SrMg2Al2 (Cm)

SrMg2Al2 was derived from BaMg2Al2 (Cm; itself made from BaAl4 by substitution) by replacing Ba by Sr.

Structure relaxed by PBE in the program VASP. Relaxed separately: the machine-learned potential PET-OMat-S.

Computing times, on virtual CPUs of a shared server
Method | k-points | One run
PBE (VASP) | 8×8×4 | 2.7 min on 4 CPUs
revTPSS (VASP) | 8×8×4 | 9 min on 4 CPUs
PET-OMat-S | n/a | under 1 s on 1 CPU
One run is the wall time to compute the 10-atom cell from scratch, at fixed geometry with those k-points, plus any analysis of its bands, orbitals and charges, which differs between methods.

The density of states is a broadened average over interpolated bands, and can be 20% or more from the value at the Fermi level itself.

The crystal is monoclinic (Cm). Its primitive cell in POSCAR format:
SrMg2Al2
1.0
6.6727 -2.1762 -0.446
6.6727 2.1762 -0.446
-4.3198 0 9.2383
Mg Al Sr
4 4 2
Direct
0.7424 0.7424 0.6183
0.6703 0.6703 0.8811
0.4159 0.4159 0.6861
0.3396 0.3396 0.1376
0.2752 0.2752 0.8204
0.7231 0.7231 0.1878
0.2448 0.2448 0.371
0.5904 0.5904 0.3083
0.0009 0.0009 0.0076
0.9975 0.9975 0.4818

At 0 K, PET-OMat-S finds no imaginary vibration in a supercell of 40 atoms.

Property | Method and value
Formation energy (eV/atom) | PBE gives −0.098, PET-OMat-S gives −0.089
Volume per atom (Å³) | PBE gives 25.99, PET-OMat-S gives 26.02
Bulk modulus (GPa) | PET-OMat-S gives 36
Density of states at E_F (states/eV per atom) | PBE gives 0.42

It has no band gap in PBE. Local-orbital PBE in the program CP2K has no result, as it failed a test of convergence.